Relaxed structures: LaRhSn3

In LaRhSn3, every Rh atom was replaced by Cu, Ru or Ir. Each began in the structure of LaRhSn3, and the atoms and the lattice relaxed within its symmetry.

LaRhSn3 (I4mm), relaxed in rMS-RPBEl (VASP):
{"group": "I4mm", "cell": {"a": 4.777, "c": 10.952}, "sites": [["La", "2a", 0, 0, 0.0006], ["Rh", "2a", 0, 0, 0.6683], ["Sn", "2a", 0, 0, 0.437], ["Sn", "4b", 0, 0.5, 0.2618]]}

LaRhSn3 (I4mm), relaxed in revTPSS (VASP):
{"group": "I4mm", "cell": {"a": 4.75, "c": 10.872}, "sites": [["La", "2a", 0, 0, 0.0029], ["Rh", "2a", 0, 0, 0.6671], ["Sn", "2a", 0, 0, 0.435], ["Sn", "4b", 0, 0.5, 0.2623]]}

LaRhSn3 (I4mm), relaxed in vdW-DF-cx (SIESTA):
{"group": "I4mm", "cell": {"a": 4.784, "c": 10.941}, "sites": [["La", "2a", 0, 0, 0.0019], ["Rh", "2a", 0, 0, 0.668], ["Sn", "2a", 0, 0, 0.4365], ["Sn", "4b", 0, 0.5, 0.2615]]}

LaCuSn3 (I4mm), unstable to distortion according to a learned potential, relaxed in r2SCAN (our DFT code):
{"group": "I4mm", "cell": {"a": 4.983, "c": 10.148}, "sites": [["Cu", "2a", 0, 0, 0.6753], ["La", "2a", 0, 0, 0.0071], ["Sn", "2a", 0, 0, 0.4261], ["Sn", "4b", 0, 0.5, 0.2605]]}

LaCuSn3 (I4mm), unstable to distortion according to a learned potential, relaxed in PBEsol (our DFT code):
{"group": "I4mm", "cell": {"a": 4.929, "c": 10.055}, "sites": [["Cu", "2a", 0, 0, 0.6764], ["La", "2a", 0, 0, 0.0067], ["Sn", "2a", 0, 0, 0.4277], ["Sn", "4b", 0, 0.5, 0.2594]]}

LaCuSn3 (I4mm), unstable to distortion according to a learned potential, relaxed in rMS-RPBEl (VASP):
{"group": "I4mm", "cell": {"a": 4.968, "c": 10.156}, "sites": [["Cu", "2a", 0, 0, 0.6757], ["La", "2a", 0, 0, 0.0067], ["Sn", "2a", 0, 0, 0.4272], ["Sn", "4b", 0, 0.5, 0.2599]]}

LaCuSn3 (I4mm), unstable to distortion according to a learned potential, relaxed in revTPSS (VASP):
{"group": "I4mm", "cell": {"a": 4.925, "c": 10.055}, "sites": [["Cu", "2a", 0, 0, 0.6762], ["La", "2a", 0, 0, 0.0077], ["Sn", "2a", 0, 0, 0.4269], ["Sn", "4b", 0, 0.5, 0.2593]]}

LaCuSn3 (I4mm), unstable to distortion according to a learned potential, relaxed in vdW-DF-cx (SIESTA):
{"group": "I4mm", "cell": {"a": 4.976, "c": 10.152}, "sites": [["Cu", "2a", 0, 0, 0.6773], ["La", "2a", 0, 0, 0.0059], ["Sn", "2a", 0, 0, 0.4288], ["Sn", "4b", 0, 0.5, 0.2587]]}

LaRuSn3 (I4mm), relaxed in rMS-RPBEl (VASP):
{"group": "I4mm", "cell": {"a": 4.763, "c": 11.036}, "sites": [["La", "2a", 0, 0, 0.0019], ["Ru", "2a", 0, 0, 0.6678], ["Sn", "2a", 0, 0, 0.4397], ["Sn", "4b", 0, 0.5, 0.26]]}

LaRuSn3 (I4mm), relaxed in revTPSS (VASP):
{"group": "I4mm", "cell": {"a": 4.738, "c": 10.951}, "sites": [["La", "2a", 0, 0, 0.0039], ["Ru", "2a", 0, 0, 0.6666], ["Sn", "2a", 0, 0, 0.4375], ["Sn", "4b", 0, 0.5, 0.2607]]}

LaRuSn3 (I4mm), relaxed in vdW-DF-cx (SIESTA):
{"group": "I4mm", "cell": {"a": 4.771, "c": 11.027}, "sites": [["La", "2a", 0, 0, 0.0026], ["Ru", "2a", 0, 0, 0.6674], ["Sn", "2a", 0, 0, 0.4393], ["Sn", "4b", 0, 0.5, 0.2601]]}

LaIrSn3 (I4mm), relaxed in rMS-RPBEl (VASP):
{"group": "I4mm", "cell": {"a": 4.786, "c": 10.966}, "sites": [["Ir", "2a", 0, 0, 0.6678], ["La", "2a", 0, 0, 0.0001], ["Sn", "2a", 0, 0, 0.4362], ["Sn", "4b", 0, 0.5, 0.2627]]}

LaIrSn3 (I4mm), relaxed in revTPSS (VASP):
{"group": "I4mm", "cell": {"a": 4.76, "c": 10.895}, "sites": [["Ir", "2a", 0, 0, 0.6663], ["La", "2a", 0, 0, 0.0026], ["Sn", "2a", 0, 0, 0.4339], ["Sn", "4b", 0, 0.5, 0.2634]]}

LaIrSn3 (I4mm), relaxed in vdW-DF-cx (SIESTA):
{"group": "I4mm", "cell": {"a": 4.802, "c": 10.928}, "sites": [["Ir", "2a", 0, 0, 0.6677], ["La", "2a", 0, 0, 0.0016], ["Sn", "2a", 0, 0, 0.435], ["Sn", "4b", 0, 0.5, 0.2626]]}
